Relaxed structures: VGaF3

In VGaF3, every V atom was replaced by Nb or Ta. Each began in the structure of VGaF3, and the atoms and the lattice relaxed within its symmetry.

VGaF3 (Pm-3m), spin-polarized, unstable to distortion according to a learned potential, relaxed in r2SCAN:
{"group": "Pm-3m", "cell": {"a": 4.116}, "sites": [["F", "3c", 0, 0.5, 0.5], ["Ga", "1a", 0, 0, 0], ["V", "1b", 0.5, 0.5, 0.5]]}

TaGaF3 (Pm-3m), unstable to distortion according to a learned potential, relaxed in PBEsol:
{"group": "Pm-3m", "cell": {"a": 4.184}, "sites": [["F", "3c", 0, 0.5, 0.5], ["Ga", "1a", 0, 0, 0], ["Ta", "1b", 0.5, 0.5, 0.5]]}

TaGaF3 (Pm-3m), held on the lattice of VGaF3, relaxed in r2SCAN:
{"group": "Pm-3m", "cell": {"a": 4.116}, "sites": [["F", "3c", 0, 0.5, 0.5], ["Ga", "1a", 0, 0, 0], ["Ta", "1b", 0.5, 0.5, 0.5]]}

TaGaF3 (Pm-3m), held on the lattice of VGaF3, relaxed in PBEsol:
{"group": "Pm-3m", "cell": {"a": 4.071}, "sites": [["F", "3c", 0, 0.5, 0.5], ["Ga", "1a", 0, 0, 0], ["Ta", "1b", 0.5, 0.5, 0.5]]}
